MgZn7SeTe7 (Pmm2)

MgZn7SeTe7 was derived from Hg8SeTe7 (Pmm2; itself made from HgTe by substitution) by replacing Hg by Mg, then replacing 87.5% of the Mg by Zn in an ordered pattern.

We optimised the atoms and lattice with plane-wave HSE06 in our DFT code, keeping the symmetry. For comparison we relaxed it with r2SCAN (our DFT code) and the machine-learned potential PET-OMat-S.

Computing times, on virtual CPUs of a shared AMD EPYC server
Method | k-points | One run
HSE06 (our DFT code) | 4×2×2 | 2.1 min on 2 CPUs
r2SCAN (our DFT code) | 5×3×2 | 61 s on 2 CPUs
r2SCAN+D3(BJ)-ATM (our DFT code) | 5×3×2 | 66 s on 1 CPU
PET-OMat-S | n/a | under 1 s on 1 CPU
One run is the wall time to compute the 16-atom cell from scratch, at fixed geometry with those k-points, plus any analysis of its bands, orbitals and charges, which differs between methods. Semilocal runs correct the energies, forces and stresses of HSE06 (our DFT code) for a coarse k-mesh, and a single run's time leaves them out.

Spin-orbit coupling is left out of the properties listed below, though the crystal holds Te. The HSE06 k-mesh is coarse, which can put its gap about 0.05 eV off.

data_MgZn7SeTe7
_symmetry_space_group_name_H-M 'Pmm2'
_symmetry_Int_Tables_number 25
_cell_length_a 4.336
_cell_length_b 8.655
_cell_length_c 12.257
_cell_angle_alpha 90
_cell_angle_beta 90
_cell_angle_gamma 90
loop_
_atom_site_label
_atom_site_fract_x
_atom_site_fract_y
_atom_site_fract_z
Se1 0.5 0.5 0.3659
Te1 0.5 0 0.3755
Te2 0 0.2493 0.6255
Te3 0.5 0 0.8782
Te4 0.5 0.5 0.8757
Te5 0 0.2522 0.1283
Zn1 0 0 0.004
Zn2 0.5 0.2579 0.2535
Zn3 0 0 0.5016
Mg1 0 0.5 0.4824
Zn4 0.5 0.2488 0.7508
Zn5 0 0.5 0.0006

At 0 K, PBEsol in our DFT code finds no imaginary vibration at the zone centre. Its HSE06 energy of mixing from Mg8SeTe7 and Zn8SeTe7 in the Pmm2 structure is −8 meV/atom.

Property | HSE06 | r2SCAN | PET-OMat-S
Band gap (eV) | 2.18 | 1.82 | n/a
Formation energy (eV/atom) | −0.705 | −0.661 | −0.560
Volume per atom (Å³) | 28.75 | 28.37 | 29.29
Bulk modulus (GPa) | 48 | 50 | 42

In HSE06 the gap is direct. optPBE-vdW typically makes a semiconductor's gap 1.0 eV too narrow. OptPBE-vdW in the program VASP disagrees on the band gap, giving 1.05 eV. PBEsol in our DFT code disagrees on the band gap, giving 1.26 eV.